Trigonal BaMn2As2O8 from first principles

The starting structure is that of BaNi2P2O8 (R-3), with Ni replaced by Mn, and P replaced by As.

Method
VASP relaxed the atoms and the lattice in PBE+U, with PBE PAW potentials (O, Mn_pv, As, Ba_sv_GW), a 520 eV cutoff, Gaussian smearing of 0.05 eV, U = 3.9 eV on Mn d and 5×5×5 k-points along the computed cell's own vectors. r2SCAN was run once at that geometry, with no U, from the same starting spins. The spins are collinear and spin–orbit coupling is left out, so no moment has an orbital part. An atom's moment is the part within a sphere round it, so the atoms' moments needn't add up to the cell's. In a test, such moments on V to Ni lay typically 0.2 to 0.4 μB from measured ordered moments. In a test, a search of spin orders like the one below ended with antiparallel spins for three in four known antiferromagnets, and with parallel ones for seven in eight ferromagnets.

Computing times, on virtual CPUs of a shared Intel Xeon server
Method | k-points | Work | Runs | Total CPU time
PBE+U (VASP) | 5×5×5 | 1 cell of 13 atoms, relaxed | 7 | 2.1 h
r2SCAN (VASP) | 5×5×5 | 1 cell of 13 atoms, fixed geometry | 1 | 14 min
A total includes any relaxation, mostly from another method's geometry, and further runs for band edges, spin states, other properties or references, whose cells and meshes can differ.

The PBE+U formation energy is against the pure elements, each relaxed by the same method but with no U on Mn. It includes the fitted corrections of Wang et al. (2021) that the Materials Project uses: −0.687 eV for each O and −1.668 eV for each Mn. In a test on known compounds, such values lay typically 0.05 eV per atom from measured enthalpies, and over 0.18 in one case of ten. It doesn't show whether the crystal is stable against other compounds.

Structure
The crystal is trigonal (R-3). Its 13-atom cell in POSCAR format:
BaMn2As2O8
1.0
2.603 4.5085 0
-2.603 4.5085 0
0 -3.0057 7.9254
O Mn As Ba
8 2 2 1
Direct
0.3515 0.3515 0.0545
0.6485 0.6485 0.9455
0.8606 0.2274 0.6613
0.5732 0.8606 0.6613
0.2274 0.5732 0.6613
0.1394 0.7726 0.3387
0.4268 0.1394 0.3387
0.7726 0.4268 0.3387
0.1726 0.1726 0.5178
0.8274 0.8274 0.4822
0.4226 0.4226 0.2679
0.5774 0.5774 0.7321
0 0 0

Spin moments in μB, in the same order of atoms:
PBE+U: 0.00 0.00 0.00 0.00 0.00 0.00 0.00 0.00 4.60 −4.60 0.00 0.00 0.00
r2SCAN: 0.00 0.00 0.00 0.00 0.00 0.00 0.00 0.00 4.51 −4.51 0.00 0.00 0.00

Results
Property | Method and value
Net spin moment of the 13-atom cell | PBE+U gives 0.00 μB, r2SCAN gives 0.00 μB
Formation energy | PBE+U gives −2.212 eV/atom
Volume | PBE+U gives 14.31 Å³ per atom

In PBE+U the state given has antiparallel spins that cancel, and a gap at the computed k-points. Its spins started with sizes of 5 μB on Mn. The crystal was first relaxed from a start with parallel spins, and two other patterns of signs were then tried at that geometry. The lower lay 51 meV per atom of Mn below the first state, so it was relaxed in its turn and is the one given. The first had parallel spins, with a net moment of 10.00 μB for this cell. An order that wasn't tried may lie lower. The relaxation kept the symmetry of the atoms and their starting spins. Any distortions of under 0.02 Å were then averaged out.